Relaxed structures: NbFeSb

In NbFeSb, every Nb atom was replaced by V or Ta. Each began in the structure of NbFeSb, and the atoms and the lattice relaxed within its symmetry.

NbFeSb (F-43m), relaxed in PBEsol (VASP):
{"group": "F-43m", "cell": {"a": 5.889}, "sites": [["Fe", "4c", 0.25, 0.25, 0.25], ["Nb", "4a", 0, 0, 0], ["Sb", "4b", 0, 0, 0.5]]}

NbFeSb (F-43m), relaxed in WC (ABINIT):
{"group": "F-43m", "cell": {"a": 5.897}, "sites": [["Fe", "4c", 0.25, 0.25, 0.25], ["Nb", "4a", 0, 0, 0], ["Sb", "4b", 0, 0, 0.5]]}

NbFeSb (F-43m), relaxed in TPSS (VASP):
{"group": "F-43m", "cell": {"a": 5.918}, "sites": [["Fe", "4c", 0.25, 0.25, 0.25], ["Nb", "4a", 0, 0, 0], ["Sb", "4b", 0, 0, 0.5]]}

VFeSb (F-43m), relaxed in PBEsol (VASP):
{"group": "F-43m", "cell": {"a": 5.722}, "sites": [["Fe", "4c", 0.25, 0.25, 0.25], ["Sb", "4b", 0, 0, 0.5], ["V", "4a", 0, 0, 0]]}

VFeSb (F-43m), relaxed in WC (ABINIT):
{"group": "F-43m", "cell": {"a": 5.73}, "sites": [["Fe", "4c", 0.25, 0.25, 0.25], ["Sb", "4b", 0, 0, 0.5], ["V", "4a", 0, 0, 0]]}

VFeSb (F-43m), relaxed in TPSS (VASP):
{"group": "F-43m", "cell": {"a": 5.745}, "sites": [["Fe", "4c", 0.25, 0.25, 0.25], ["Sb", "4b", 0, 0, 0.5], ["V", "4a", 0, 0, 0]]}

TaFeSb (F-43m), relaxed in WC (ABINIT):
{"group": "F-43m", "cell": {"a": 5.894}, "sites": [["Fe", "4c", 0.25, 0.25, 0.25], ["Sb", "4b", 0, 0, 0.5], ["Ta", "4a", 0, 0, 0]]}

TaFeSb (F-43m), relaxed in TPSS (VASP):
{"group": "F-43m", "cell": {"a": 5.913}, "sites": [["Fe", "4c", 0.25, 0.25, 0.25], ["Sb", "4b", 0, 0, 0.5], ["Ta", "4a", 0, 0, 0]]}

VFeSb (F-43m), held on the lattice of NbFeSb, spin-polarized, relaxed in PBEsol (VASP):
{"group": "F-43m", "cell": {"a": 5.889}, "sites": [["Fe", "4c", 0.25, 0.25, 0.25], ["Sb", "4b", 0, 0, 0.5], ["V", "4a", 0, 0, 0]]}

VFeSb (F-43m), held on the lattice of NbFeSb, spin-polarized, relaxed in WC (ABINIT):
{"group": "F-43m", "cell": {"a": 5.897}, "sites": [["Fe", "4c", 0.25, 0.25, 0.25], ["Sb", "4b", 0, 0, 0.5], ["V", "4a", 0, 0, 0]]}

VFeSb (F-43m), held on the lattice of NbFeSb, spin-polarized, relaxed in TPSS (VASP):
{"group": "F-43m", "cell": {"a": 5.918}, "sites": [["Fe", "4c", 0.25, 0.25, 0.25], ["Sb", "4b", 0, 0, 0.5], ["V", "4a", 0, 0, 0]]}
